Relaxed structures: Ti2GeO6

In Ti2GeO6, every Ge atom was replaced by C or Sn. Each began in the structure of Ti2GeO6, and the atoms and the lattice relaxed within its symmetry.

Ti2SnO6 (C222), held on the lattice of Ti2GeO6, relaxed in PBE (VASP):
{"group": "C222", "cell": {"a": 5.703, "b": 9.759, "c": 6.221}, "sites": [["O", "4h", 0, 0.22, 0.5], ["O", "8l", 0.2219, 0.401, 0.1733], ["Sn", "2b", 0, 0.5, 0], ["Ti", "4k", 0.25, 0.25, 0.3342]]}
